TiTaMo2 (Cmcm)

The starting structure is a calculated one from the Alexandria database (agm005635378).

How was it computed?
r2SCAN: meta-GGA DFT (our DFT code), gave the structure
HSE06: hybrid DFT (our DFT code), at the r2SCAN geometry
PBEsol: plane-wave DFT (our DFT code), relaxed for itself

Computing times, on virtual CPUs of a shared AMD EPYC server
Method | k-points | One run
r2SCAN (our DFT code) | 8×8×9 | 88 s on 1 CPU
r2SCAN (VASP) | 8×8×9 | not given
PBEsol (our DFT code) | 8×8×9 | 52 s on 1 CPU
r2SCAN+SOC (our DFT code) | 8×8×9 | 2.1 min on 2 CPUs
HSE06 (our DFT code) | 8×8×9 | 1.9 min on 12 CPUs
HSE03 (our DFT code) | 8×8×9 | 1.7 min on 12 CPUs
One run is the wall time to compute the 8-atom cell from scratch, at fixed geometry with those k-points, plus any analysis of its bands, orbitals and charges, which differs between methods.

HSE06 tends to make a metal's bands too wide and its moments too large, so a GGA is often nearer to measurement. The density of states is a broadened average over interpolated bands, and can be 20% or more from the value at the Fermi level itself.

Where are the atoms?
The crystal is orthorhombic (Cmcm). Its primitive cell in JSON:
{"lattice_angstrom": [[3.1853, -4.4896, 0.0], [3.1853, 4.4896, 0.0], [0.0, 0.0, 4.5324]], "species": ["Ti", "Ti", "Mo", "Mo", "Mo", "Mo", "Ta", "Ta"], "fractional": [[0.8766, 0.1234, 0.75], [0.1234, 0.8766, 0.25], [0.3753, 0.1255, 0.75], [0.6247, 0.8745, 0.25], [0.1255, 0.3753, 0.25], [0.8745, 0.6247, 0.75], [0.3735, 0.6265, 0.75], [0.6265, 0.3735, 0.25]]}

What is known of its stability?
At 0 K, PBEsol finds no imaginary vibration at the zone centre.

What does the calculation predict?
Formation energy (eV/atom): r2SCAN gives −0.101, PBEsol gives −0.116
Volume per atom (Å³): r2SCAN gives 16.20, PBEsol gives 15.84
Bulk modulus (GPa): PBEsol gives 214
Density of states at E_F (states/eV per atom): r2SCAN gives 1.24, HSE06 gives 1.07, PBEsol gives 1.23
Shear modulus (GPa): PBEsol gives 47
Debye temperature from elasticity (K): PBEsol gives 276

It has no band gap in r2SCAN, and the states at the Fermi level are mainly Mo d and Ti d. It has none in HSE06 or HSE03 either. The force field EAM disagrees on the shear modulus, giving 86 GPa.